Relaxed structures: Zr4TiNbN6

In Zr4TiNbN6, one N atom in 24 (site 2 of 6) was replaced by C or O. All runs used one cell of 48 atoms, in which the atoms and the lattice relaxed.

C substituting for N (site 2 of 6) in Zr4TiNbN6 (P3m1), 1 in 24, relaxed in r2SCAN (doubtful: the cells may differ in a second way, such as a distortion that only some of them made, so their differences needn't come from the stated change):
{"group": "P3m1", "cell": {"a": 6.375, "c": 15.616}, "sites": [["C", "1a", 0, 0, 0.8269], ["N", "1a", 0, 0, 0.3365], ["N", "1b", "1/3", "2/3", 0.0009], ["N", "1b", "1/3", "2/3", 0.501], ["N", "1c", "2/3", "1/3", 0.1726], ["N", "1c", "2/3", "1/3", 0.6541], ["N", "3d", 0.0048, 0.5024, 0.3447], ["N", "3d", 0.1672, 0.3343, 0.1723], ["N", "3d", 0.1684, 0.3367, 0.6543], ["N", "3d", 0.3334, 0.1667, 0.9994], ["N", "3d", 0.3373, 0.1687, 0.5068], ["N", "3d", 0.5, 0.0001, 0.8266], ["Nb", "1c", "2/3", "1/3", 0.4211], ["Nb", "3d", 0.1551, 0.3103, 0.4251], ["Ti", "1a", 0, 0, 0.5793], ["Ti", "3d", 0.5007, 0.0015, 0.5772], ["Zr", "1a", 0, 0, 0.0857], ["Zr", "1b", "1/3", "2/3", 0.259], ["Zr", "1b", "1/3", "2/3", 0.7407], ["Zr", "1c", "2/3", "1/3", 0.9132], ["Zr", "3d", 0.1656, 0.3311, 0.9126], ["Zr", "3d", 0.3309, 0.1654, 0.7412], ["Zr", "3d", 0.3362, 0.1681, 0.2571], ["Zr", "3d", 0.501, 0.002, 0.0858]]}

C substituting for N (site 2 of 6) in Zr4TiNbN6 (P3m1), 1 in 24, relaxed in PBEsol:
{"group": "P3m1", "cell": {"a": 6.327, "c": 15.5}, "sites": [["C", "1a", 0, 0, 0.8267], ["N", "1a", 0, 0, 0.3391], ["N", "1b", "1/3", "2/3", 0.0008], ["N", "1b", "1/3", "2/3", 0.5012], ["N", "1c", "2/3", "1/3", 0.1727], ["N", "1c", "2/3", "1/3", 0.6535], ["N", "3d", 0.0032, 0.5016, 0.3451], ["N", "3d", 0.167, 0.3339, 0.1723], ["N", "3d", 0.1679, 0.3358, 0.6538], ["N", "3d", 0.3336, 0.1668, 0.9994], ["N", "3d", 0.3357, 0.1679, 0.5062], ["N", "3d", 0.5001, 0.0001, 0.8264], ["Nb", "1c", "2/3", "1/3", 0.4226], ["Nb", "3d", 0.1586, 0.3172, 0.4248], ["Ti", "1a", 0, 0, 0.5791], ["Ti", "3d", 0.5007, 0.0015, 0.5775], ["Zr", "1a", 0, 0, 0.0856], ["Zr", "1b", "1/3", "2/3", 0.2584], ["Zr", "1b", "1/3", "2/3", 0.7407], ["Zr", "1c", "2/3", "1/3", 0.9131], ["Zr", "3d", 0.1661, 0.3322, 0.9128], ["Zr", "3d", 0.332, 0.166, 0.7408], ["Zr", "3d", 0.3345, 0.1673, 0.2573], ["Zr", "3d", 0.5006, 0.0012, 0.0859]]}

O substituting for N (site 2 of 6) in Zr4TiNbN6 (P3m1), 1 in 24, relaxed in r2SCAN (doubtful: the cells may differ in a second way, such as a distortion that only some of them made, so their differences needn't come from the stated change):
{"group": "P3m1", "cell": {"a": 6.361, "c": 15.629}, "sites": [["N", "1a", 0, 0, 0.3354], ["N", "1b", "1/3", "2/3", 0.001], ["N", "1b", "1/3", "2/3", 0.501], ["N", "1c", "2/3", "1/3", 0.1725], ["N", "1c", "2/3", "1/3", 0.654], ["N", "3d", 0.0041, 0.5021, 0.3447], ["N", "3d", 0.1669, 0.3338, 0.6549], ["N", "3d", 0.1669, 0.3339, 0.1722], ["N", "3d", 0.3303, 0.1651, 0.9985], ["N", "3d", 0.3376, 0.1688, 0.5068], ["N", "3d", 0.5007, 0.0014, 0.8263], ["Nb", "1c", "2/3", "1/3", 0.4213], ["Nb", "3d", 0.1544, 0.3088, 0.4239], ["O", "1a", 0, 0, 0.8276], ["Ti", "1a", 0, 0, 0.5781], ["Ti", "3d", 0.0011, 0.5005, 0.5798], ["Zr", "1a", 0, 0, 0.0855], ["Zr", "1b", "1/3", "2/3", 0.2588], ["Zr", "1b", "1/3", "2/3", 0.7416], ["Zr", "1c", "2/3", "1/3", 0.9132], ["Zr", "3d", 0.172, 0.3441, 0.915], ["Zr", "3d", 0.3351, 0.1676, 0.2576], ["Zr", "3d", 0.3413, 0.1707, 0.739], ["Zr", "3d", 0.5001, 0.0002, 0.0844]]}
